Relaxed structures: TiTa2VC3

In TiTa2VC3, every Ti atom was replaced by Mo, Hf or W. Each began in the structure of TiTa2VC3, and the atoms and the lattice relaxed within its symmetry.

TiTa2VC3 (R3m), relaxed in BEEF-vdW (VASP):
{"group": "R3m", "cell": {"a": 3.082, "c": 29.761}, "sites": [["C", "3a", 0, 0, 0.0849], ["C", "3a", 0, 0, 0.5081], ["C", "3a", 0, 0, 0.9925], ["Ta", "3a", 0, 0, 0.3725], ["Ta", "3a", 0, 0, 0.7962], ["Ti", "3a", 0, 0, 0.6223], ["V", "3a", 0, 0, 0.2085]]}

TiTa2VC3 (R3m), relaxed in r2SCAN+D3(BJ) (our DFT code):
{"group": "R3m", "cell": {"a": 3.058, "c": 29.561}, "sites": [["C", "3a", 0, 0, 0.0076], ["C", "3a", 0, 0, 0.4917], ["C", "3a", 0, 0, 0.915], ["Ta", "3a", 0, 0, 0.2038], ["Ta", "3a", 0, 0, 0.6275], ["Ti", "3a", 0, 0, 0.3779], ["V", "3a", 0, 0, 0.7915]]}

MoTa2VC3 (R3m), relaxed in PBEsol (our DFT code):
{"group": "R3m", "cell": {"a": 3.047, "c": 29.308}, "sites": [["C", "3a", 0, 0, 0.0851], ["C", "3a", 0, 0, 0.5089], ["C", "3a", 0, 0, 0.9917], ["Mo", "3a", 0, 0, 0.6207], ["Ta", "3a", 0, 0, 0.3717], ["Ta", "3a", 0, 0, 0.797], ["V", "3a", 0, 0, 0.21]]}

MoTa2VC3 (R3m), relaxed in BEEF-vdW (VASP):
{"group": "R3m", "cell": {"a": 3.076, "c": 29.598}, "sites": [["C", "3a", 0, 0, 0.0851], ["C", "3a", 0, 0, 0.5087], ["C", "3a", 0, 0, 0.9918], ["Mo", "3a", 0, 0, 0.6208], ["Ta", "3a", 0, 0, 0.3717], ["Ta", "3a", 0, 0, 0.7969], ["V", "3a", 0, 0, 0.2099]]}

MoTa2VC3 (R3m), relaxed in HSE06 (our DFT code):
{"group": "R3m", "cell": {"a": 3.054, "c": 29.25}, "sites": [["C", "3a", 0, 0, 0.0088], ["C", "3a", 0, 0, 0.4908], ["C", "3a", 0, 0, 0.915], ["Mo", "3a", 0, 0, 0.379], ["Ta", "3a", 0, 0, 0.2029], ["Ta", "3a", 0, 0, 0.6287], ["V", "3a", 0, 0, 0.7899]]}

HfTa2VC3 (R3m), relaxed in BEEF-vdW (VASP):
{"group": "R3m", "cell": {"a": 3.139, "c": 30.093}, "sites": [["C", "3a", 0, 0, 0.0857], ["C", "3a", 0, 0, 0.5066], ["C", "3a", 0, 0, 0.9963], ["Hf", "3a", 0, 0, 0.6208], ["Ta", "3a", 0, 0, 0.3745], ["Ta", "3a", 0, 0, 0.7956], ["V", "3a", 0, 0, 0.2055]]}

HfTa2VC3 (R3m), relaxed in HSE06 (our DFT code):
{"group": "R3m", "cell": {"a": 3.119, "c": 29.918}, "sites": [["C", "3a", 0, 0, 0.0035], ["C", "3a", 0, 0, 0.4929], ["C", "3a", 0, 0, 0.9143], ["Hf", "3a", 0, 0, 0.3793], ["Ta", "3a", 0, 0, 0.2047], ["Ta", "3a", 0, 0, 0.6254], ["V", "3a", 0, 0, 0.795]]}

WTa2VC3 (R3m), relaxed in BEEF-vdW (VASP):
{"group": "R3m", "cell": {"a": 3.071, "c": 29.646}, "sites": [["C", "3a", 0, 0, 0.0081], ["C", "3a", 0, 0, 0.4915], ["C", "3a", 0, 0, 0.9148], ["Ta", "3a", 0, 0, 0.2029], ["Ta", "3a", 0, 0, 0.628], ["V", "3a", 0, 0, 0.7899], ["W", "3a", 0, 0, 0.3799]]}

WTa2VC3 (R3m), relaxed in r2SCAN+D3(BJ) (our DFT code):
{"group": "R3m", "cell": {"a": 3.048, "c": 29.401}, "sites": [["C", "3a", 0, 0, 0.0853], ["C", "3a", 0, 0, 0.5087], ["C", "3a", 0, 0, 0.9916], ["Ta", "3a", 0, 0, 0.3719], ["Ta", "3a", 0, 0, 0.7972], ["V", "3a", 0, 0, 0.2103], ["W", "3a", 0, 0, 0.62]]}

WTa2VC3 (R3m), relaxed in HSE06 (our DFT code):
{"group": "R3m", "cell": {"a": 3.05, "c": 29.314}, "sites": [["C", "3a", 0, 0, 0.0852], ["C", "3a", 0, 0, 0.509], ["C", "3a", 0, 0, 0.9915], ["Ta", "3a", 0, 0, 0.3717], ["Ta", "3a", 0, 0, 0.7973], ["V", "3a", 0, 0, 0.2102], ["W", "3a", 0, 0, 0.6202]]}
